Relaxed structures: AlAuB4

Hydrostatic pressure was applied to AlAuB4. The atoms and the lattice relaxed at each pressure.

AlAuB4 (P6/mmm), unstable to distortion according to a learned potential, relaxed in MS2 (VASP):
{"group": "P6/mmm", "cell": {"a": 3.02, "c": 7.127}, "sites": [["Al", "1b", 0, 0, 0.5], ["Au", "1a", 0, 0, 0], ["B", "4h", "1/3", "2/3", 0.2849]]}

AlAuB4 (P6/mmm), at 3 GPa, relaxed in r2SCAN (VASP):
{"group": "P6/mmm", "cell": {"a": 3.019, "c": 7.129}, "sites": [["Al", "1b", 0, 0, 0.5], ["Au", "1a", 0, 0, 0], ["B", "4h", "1/3", "2/3", 0.288]]}

AlAuB4 (P6/mmm), at 3 GPa, relaxed in PBEsol (VASP):
{"group": "P6/mmm", "cell": {"a": 3.023, "c": 6.982}, "sites": [["Al", "1b", 0, 0, 0.5], ["Au", "1a", 0, 0, 0], ["B", "4h", "1/3", "2/3", 0.2825]]}

AlAuB4 (P6/mmm), at 3 GPa, relaxed in MS2 (VASP):
{"group": "P6/mmm", "cell": {"a": 3.008, "c": 7.069}, "sites": [["Al", "1b", 0, 0, 0.5], ["Au", "1a", 0, 0, 0], ["B", "4h", "1/3", "2/3", 0.2844]]}

AlAuB4 (P6/mmm), at 6 GPa, relaxed in r2SCAN (VASP):
{"group": "P6/mmm", "cell": {"a": 3.008, "c": 7.069}, "sites": [["Al", "1b", 0, 0, 0.5], ["Au", "1a", 0, 0, 0], ["B", "4h", "1/3", "2/3", 0.2873]]}

AlAuB4 (P6/mmm), at 6 GPa, relaxed in PBEsol (VASP):
{"group": "P6/mmm", "cell": {"a": 3.011, "c": 6.935}, "sites": [["Al", "1b", 0, 0, 0.5], ["Au", "1a", 0, 0, 0], ["B", "4h", "1/3", "2/3", 0.2822]]}

AlAuB4 (P6/mmm), at 6 GPa, relaxed in MS2 (VASP):
{"group": "P6/mmm", "cell": {"a": 2.997, "c": 7.017}, "sites": [["Al", "1b", 0, 0, 0.5], ["Au", "1a", 0, 0, 0], ["B", "4h", "1/3", "2/3", 0.2841]]}

AlAuB4 (P6/mmm), at 9 GPa, relaxed in r2SCAN (VASP):
{"group": "P6/mmm", "cell": {"a": 2.998, "c": 7.016}, "sites": [["Al", "1b", 0, 0, 0.5], ["Au", "1a", 0, 0, 0], ["B", "4h", "1/3", "2/3", 0.2868]]}

AlAuB4 (P6/mmm), at 9 GPa, relaxed in PBEsol (VASP):
{"group": "P6/mmm", "cell": {"a": 3.0, "c": 6.891}, "sites": [["Al", "1b", 0, 0, 0.5], ["Au", "1a", 0, 0, 0], ["B", "4h", "1/3", "2/3", 0.282]]}

AlAuB4 (P6/mmm), at 9 GPa, relaxed in MS2 (VASP):
{"group": "P6/mmm", "cell": {"a": 2.987, "c": 6.97}, "sites": [["Al", "1b", 0, 0, 0.5], ["Au", "1a", 0, 0, 0], ["B", "4h", "1/3", "2/3", 0.2838]]}

AlAuB4 (P6/mmm), at 12 GPa, relaxed in r2SCAN (VASP):
{"group": "P6/mmm", "cell": {"a": 2.987, "c": 6.969}, "sites": [["Al", "1b", 0, 0, 0.5], ["Au", "1a", 0, 0, 0], ["B", "4h", "1/3", "2/3", 0.2864]]}

AlAuB4 (P6/mmm), at 12 GPa, relaxed in PBEsol (VASP):
{"group": "P6/mmm", "cell": {"a": 2.99, "c": 6.85}, "sites": [["Al", "1b", 0, 0, 0.5], ["Au", "1a", 0, 0, 0], ["B", "4h", "1/3", "2/3", 0.2818]]}

AlAuB4 (P6/mmm), at 12 GPa, relaxed in MS2 (VASP):
{"group": "P6/mmm", "cell": {"a": 2.977, "c": 6.926}, "sites": [["Al", "1b", 0, 0, 0.5], ["Au", "1a", 0, 0, 0], ["B", "4h", "1/3", "2/3", 0.2836]]}
